Relaxed structures: AgNCO

A uniaxial stress strained AgNCO along [100]. Positive strain is tensile. The atoms and the rest of the lattice relaxed, so that the only stress is the imposed one.

AgNCO (P21/m), relaxed in r2SCAN+D3(BJ)-ATM (our DFT code):
{"group": "P2_1/m", "cell": {"a": 3.312, "b": 6.177, "c": 5.619, "beta": 92.72}, "sites": [["Ag", "2a", 0, 0, 0], ["C", "2e", 0.3139, 0.25, 0.5777], ["N", "2e", 0.1962, 0.25, 0.7761], ["O", "2e", 0.4372, 0.25, 0.3828]]}

AgNCO (P21/m), -1.5% uniaxial strain along [100], relaxed in r2SCAN+D3(BJ) (our DFT code):
{"group": "P2_1/m", "cell": {"a": 3.244, "b": 6.183, "c": 5.623, "beta": 92.57}, "sites": [["Ag", "2a", 0, 0, 0], ["C", "2e", 0.3135, 0.25, 0.5756], ["N", "2e", 0.1956, 0.25, 0.7744], ["O", "2e", 0.4375, 0.25, 0.3801]]}

AgNCO (P21/m), -1.5% uniaxial strain along [100], relaxed in rVV10 (our DFT code):
{"group": "P2_1/m", "cell": {"a": 3.267, "b": 6.454, "c": 5.668, "beta": 91.12}, "sites": [["Ag", "2a", 0, 0, 0], ["C", "2e", 0.2909, 0.75, 0.4284], ["N", "2e", 0.1432, 0.75, 0.231], ["O", "2e", 0.4375, 0.75, 0.6237]]}

AgNCO (P21/m), -1.5% uniaxial strain along [100], relaxed in r2SCAN+D3(BJ)-ATM (our DFT code):
{"group": "P2_1/m", "cell": {"a": 3.261, "b": 6.207, "c": 5.634, "beta": 92.3}, "sites": [["Ag", "2a", 0, 0, 0], ["C", "2e", 0.3116, 0.25, 0.5768], ["N", "2e", 0.1923, 0.25, 0.7753], ["O", "2e", 0.4363, 0.25, 0.3818]]}

AgNCO (P21/m), -1.5% uniaxial strain along [100], relaxed in HSE06+D3 (VASP):
{"group": "P2_1/m", "cell": {"a": 3.455, "b": 6.531, "c": 5.626, "beta": 92.94}, "sites": [["Ag", "2a", 0, 0, 0], ["C", "2e", 0.2931, 0.75, 0.4199], ["N", "2e", 0.1473, 0.75, 0.2221], ["O", "2e", 0.4374, 0.75, 0.6159]]}

AgNCO (P21/m), -3% uniaxial strain along [100], relaxed in r2SCAN+D3(BJ) (our DFT code):
{"group": "P2_1/m", "cell": {"a": 3.194, "b": 6.212, "c": 5.637, "beta": 92.26}, "sites": [["Ag", "2a", 0, 0, 0], ["C", "2e", 0.3113, 0.25, 0.5751], ["N", "2e", 0.1923, 0.25, 0.7739], ["O", "2e", 0.4364, 0.25, 0.3796]]}

AgNCO (P21/m), -3% uniaxial strain along [100], relaxed in rVV10 (our DFT code):
{"group": "P2_1/m", "cell": {"a": 3.217, "b": 6.489, "c": 5.683, "beta": 91.58}, "sites": [["Ag", "2a", 0, 0, 0], ["C", "2e", 0.2871, 0.75, 0.4285], ["N", "2e", 0.1379, 0.75, 0.2308], ["O", "2e", 0.4353, 0.75, 0.6241]]}

AgNCO (P21/m), -3% uniaxial strain along [100], relaxed in r2SCAN+D3(BJ)-ATM (our DFT code):
{"group": "P2_1/m", "cell": {"a": 3.211, "b": 6.238, "c": 5.648, "beta": 91.94}, "sites": [["Ag", "2a", 0, 0, 0], ["C", "2e", 0.3092, 0.25, 0.5763], ["N", "2e", 0.1887, 0.25, 0.7747], ["O", "2e", 0.4351, 0.25, 0.3811]]}

AgNCO (P21/m), -3% uniaxial strain along [100], relaxed in HSE06+D3 (VASP):
{"group": "P2_1/m", "cell": {"a": 3.403, "b": 6.557, "c": 5.641, "beta": 93.21}, "sites": [["Ag", "2a", 0, 0, 0], ["C", "2e", 0.2916, 0.75, 0.4195], ["N", "2e", 0.1448, 0.75, 0.2215], ["O", "2e", 0.437, 0.75, 0.6157]]}

AgNCO (P21/m), -4.5% uniaxial strain along [100], relaxed in r2SCAN+D3(BJ) (our DFT code):
{"group": "P2_1/m", "cell": {"a": 3.145, "b": 6.242, "c": 5.651, "beta": 91.95}, "sites": [["Ag", "2a", 0, 0, 0], ["C", "2e", 0.3087, 0.25, 0.5746], ["N", "2e", 0.1888, 0.25, 0.7735], ["O", "2e", 0.4349, 0.25, 0.3791]]}

AgNCO (P21/m), -4.5% uniaxial strain along [100], relaxed in rVV10 (our DFT code):
{"group": "P2_1/m", "cell": {"a": 3.168, "b": 6.525, "c": 5.699, "beta": 92.06}, "sites": [["Ag", "2a", 0, 0, 0], ["C", "2e", 0.2837, 0.75, 0.4283], ["N", "2e", 0.133, 0.75, 0.2302], ["O", "2e", 0.4335, 0.75, 0.6243]]}

AgNCO (P21/m), -4.5% uniaxial strain along [100], relaxed in LDA (VASP) (doubtful: it relaxed to a cell whose proportions differ from the given one's by over 8%):
{"group": "P2_1/m", "cell": {"a": 3.028, "b": 5.917, "c": 5.799, "beta": 91.13}, "sites": [["Ag", "2a", 0, 0, 0], ["C", "2e", 0.2803, 0.25, 0.5772], ["N", "2e", 0.1388, 0.25, 0.7693], ["O", "2e", 0.4239, 0.25, 0.3876]]}

AgNCO (P21/m), -4.5% uniaxial strain along [100], relaxed in r2SCAN+D3(BJ)-ATM (our DFT code):
{"group": "P2_1/m", "cell": {"a": 3.161, "b": 6.272, "c": 5.659, "beta": 91.6}, "sites": [["Ag", "2a", 0, 0, 0], ["C", "2e", 0.3071, 0.25, 0.5758], ["N", "2e", 0.1851, 0.25, 0.7744], ["O", "2e", 0.4344, 0.25, 0.3806]]}

AgNCO (P21/m), -4.5% uniaxial strain along [100], relaxed in HSE06+D3 (VASP):
{"group": "P2_1/m", "cell": {"a": 3.351, "b": 6.579, "c": 5.659, "beta": 93.46}, "sites": [["Ag", "2a", 0, 0, 0], ["C", "2e", 0.2898, 0.75, 0.4193], ["N", "2e", 0.142, 0.75, 0.2211], ["O", "2e", 0.4361, 0.75, 0.6155]]}

AgNCO (P21/m), -4.5% uniaxial strain along [100], other dimensions held, relaxed in r2SCAN+D3(BJ) (our DFT code):
{"group": "P2_1/m", "cell": {"a": 3.147, "b": 6.15, "c": 5.61, "beta": 93.12}, "sites": [["Ag", "2a", 0, 0, 0], ["C", "2e", 0.3161, 0.25, 0.5723], ["N", "2e", 0.201, 0.25, 0.772], ["O", "2e", 0.4393, 0.25, 0.3759]]}

AgNCO (P21/m), -4.5% uniaxial strain along [100], other dimensions held, relaxed in rVV10 (our DFT code):
{"group": "P2_1/m", "cell": {"a": 3.168, "b": 6.418, "c": 5.655, "beta": 90.67}, "sites": [["Ag", "2a", 0, 0, 0], ["C", "2e", 0.291, 0.75, 0.4321], ["N", "2e", 0.1446, 0.75, 0.2339], ["O", "2e", 0.4377, 0.75, 0.6284]]}

AgNCO (P21/m), -4.5% uniaxial strain along [100], other dimensions held, relaxed in r2SCAN+D3(BJ)-ATM (our DFT code):
{"group": "P2_1/m", "cell": {"a": 3.163, "b": 6.176, "c": 5.62, "beta": 92.8}, "sites": [["Ag", "2a", 0, 0, 0], ["C", "2e", 0.3137, 0.25, 0.5732], ["N", "2e", 0.1966, 0.25, 0.7725], ["O", "2e", 0.4379, 0.25, 0.3772]]}

AgNCO (P21/m), -4.5% uniaxial strain along [100], other dimensions held, relaxed in HSE06+D3 (VASP):
{"group": "P2_1/m", "cell": {"a": 3.35, "b": 6.5, "c": 5.613, "beta": 92.47}, "sites": [["Ag", "2a", 0, 0, 0], ["C", "2e", 0.293, 0.75, 0.4232], ["N", "2e", 0.1474, 0.75, 0.2247], ["O", "2e", 0.4377, 0.75, 0.6199]]}
